Relaxed structures: BaTiO3

Biaxial strain was applied to BaTiO3 in the (0001) plane. Positive strain is tensile. The atoms and the rest of the lattice relaxed, so that the only stress is the imposed one.

BaTiO3 (P63/mmc), -1% biaxial strain in the (0001) plane, relaxed in PBE (Quantum ESPRESSO):
{"group": "P6_3/mmc", "cell": {"a": 5.717, "c": 14.146}, "sites": [["Ba", "2b", 0, 0, 0.25], ["Ba", "4f", "1/3", "2/3", 0.0963], ["O", "6h", 0.0335, 0.5167, 0.75], ["O", "12k", 0.1653, 0.3306, 0.5807], ["Ti", "2a", 0, 0, 0], ["Ti", "4f", "1/3", "2/3", 0.6544]]}

BaTiO3 (P63/mmc), -2% biaxial strain in the (0001) plane, relaxed in PBE (Quantum ESPRESSO):
{"group": "P6_3/mmc", "cell": {"a": 5.659, "c": 14.224}, "sites": [["Ba", "2b", 0, 0, 0.25], ["Ba", "4f", "1/3", "2/3", 0.0958], ["O", "6h", 0.0311, 0.5155, 0.75], ["O", "12k", 0.1654, 0.3307, 0.5808], ["Ti", "2a", 0, 0, 0], ["Ti", "4f", "1/3", "2/3", 0.6549]]}

BaTiO3 (P63/mmc), -3% biaxial strain in the (0001) plane, relaxed in PBE (Quantum ESPRESSO):
{"group": "P6_3/mmc", "cell": {"a": 5.601, "c": 14.305}, "sites": [["Ba", "2b", 0, 0, 0.25], ["Ba", "4f", "1/3", "2/3", 0.0952], ["O", "6h", 0.0287, 0.5143, 0.75], ["O", "12k", 0.1654, 0.3308, 0.5809], ["Ti", "2a", 0, 0, 0], ["Ti", "4f", "1/3", "2/3", 0.6555]]}

BaTiO3 (P63/mmc), -3% biaxial strain in the (0001) plane, other dimensions held, relaxed in PBE (Quantum ESPRESSO):
{"group": "P6_3/mmc", "cell": {"a": 5.601, "c": 14.071}, "sites": [["Ba", "2b", 0, 0, 0.25], ["Ba", "4f", "1/3", "2/3", 0.0957], ["O", "6h", 0.0279, 0.514, 0.75], ["O", "12k", 0.1654, 0.3308, 0.5808], ["Ti", "2a", 0, 0, 0], ["Ti", "4f", "1/3", "2/3", 0.6549]]}
